Relaxed structures: Cu2ZrTe3

In Cu2ZrTe3, a fraction x of the Te atoms was replaced by S. Every composition used one cell of 12 atoms with 6 of these sites, and the atoms and the lattice relaxed.

Cu2ZrTe3 (C2/m), relaxed in r2SCAN (VASP):
{"group": "C2/m", "cell": {"a": 20.547, "b": 4.092, "c": 7.358, "beta": 99.1}, "sites": [["Cu", "4i", 0.049, 0, 0.1494], ["Cu", "4i", 0.2145, 0.5, 0.4243], ["Te", "4i", 0.079, 0, 0.8217], ["Te", "4i", 0.0855, 0.5, 0.36], ["Te", "4i", 0.2497, 0, 0.2207], ["Zr", "4i", 0.1464, 0.5, 0.0515]]}

Cu2ZrTe3 (C2/m), relaxed in PBEsol (VASP):
{"group": "C2/m", "cell": {"a": 20.198, "b": 4.01, "c": 7.22, "beta": 98.48}, "sites": [["Cu", "4i", 0.049, 0, 0.1475], ["Cu", "4i", 0.2139, 0.5, 0.424], ["Te", "4i", 0.0787, 0, 0.8121], ["Te", "4i", 0.0838, 0.5, 0.3668], ["Te", "4i", 0.25, 0.5, 0.782], ["Zr", "4i", 0.1457, 0.5, 0.0503]]}

Cu4Zr2Te5S (Cm), relaxed in PBEsol (VASP):
{"group": "Cm", "cell": {"a": 19.785, "b": 3.989, "c": 7.162, "beta": 98.24}, "sites": [["Cu", "2a", 0.0477, 0, 0.1631], ["Cu", "2a", 0.2153, 0.5, 0.4099], ["Cu", "2a", 0.2886, 0, 0.562], ["Cu", "2a", 0.458, 0.5, 0.8528], ["S", "2a", 0.0783, 0, 0.8699], ["Te", "2a", 0.084, 0.5, 0.3776], ["Te", "2a", 0.2476, 0, 0.2021], ["Te", "2a", 0.2488, 0.5, 0.7711], ["Te", "2a", 0.4171, 0.5, 0.1863], ["Te", "2a", 0.4223, 0, 0.628], ["Zr", "2a", 0.1375, 0.5, 0.0385], ["Zr", "2a", 0.3548, 0, 0.9388]]}

Cu2ZrTeS2 (C2/m), relaxed in PBEsol (VASP):
{"group": "C2/m", "cell": {"a": 19.125, "b": 3.723, "c": 6.695, "beta": 97.91}, "sites": [["Cu", "4i", 0.0527, 0, 0.1496], ["Cu", "4i", 0.2062, 0.5, 0.4551], ["S", "4i", 0.0917, 0.5, 0.3278], ["S", "4i", 0.245, 0, 0.2236], ["Te", "4i", 0.0783, 0, 0.7786], ["Zr", "4i", 0.1593, 0.5, 0.0418]]}

Cu4Zr2TeS5 (Cm), relaxed in PBEsol (VASP):
{"group": "Cm", "cell": {"a": 18.696, "b": 3.771, "c": 6.588, "beta": 96.9}, "sites": [["Cu", "2a", 0.0471, 0, 0.1467], ["Cu", "2a", 0.1557, 0.5, 0.6046], ["Cu", "2a", 0.2875, 0, 0.555], ["Cu", "2a", 0.4519, 0.5, 0.8074], ["S", "2a", 0.085, 0.5, 0.3124], ["S", "2a", 0.2549, 0, 0.2191], ["S", "2a", 0.266, 0.5, 0.7712], ["S", "2a", 0.4118, 0, 0.6368], ["S", "2a", 0.4235, 0.5, 0.1419], ["Te", "2a", 0.0894, 0, 0.7848], ["Zr", "2a", 0.1717, 0.5, 0.0663], ["Zr", "2a", 0.3554, 0, 0.954]]}

Cu2ZrS3 (C2/m), relaxed in r2SCAN (VASP):
{"group": "C2/m", "cell": {"a": 18.417, "b": 3.752, "c": 6.569, "beta": 95.88}, "sites": [["Cu", "4i", 0.0428, 0, 0.1742], ["Cu", "4i", 0.2036, 0.5, 0.4611], ["S", "4i", 0.0839, 0.5, 0.3475], ["S", "4i", 0.0843, 0, 0.8431], ["S", "4i", 0.2428, 0, 0.219], ["Zr", "4i", 0.1494, 0.5, 0.0399]]}

Cu2ZrS3 (C2/m), relaxed in PBEsol (VASP):
{"group": "C2/m", "cell": {"a": 18.252, "b": 3.704, "c": 6.439, "beta": 95.39}, "sites": [["Cu", "4i", 0.0433, 0, 0.1723], ["Cu", "4i", 0.2051, 0.5, 0.4512], ["S", "4i", 0.0833, 0.5, 0.3521], ["S", "4i", 0.0835, 0, 0.8343], ["S", "4i", 0.2423, 0, 0.2205], ["Zr", "4i", 0.1485, 0.5, 0.0356]]}
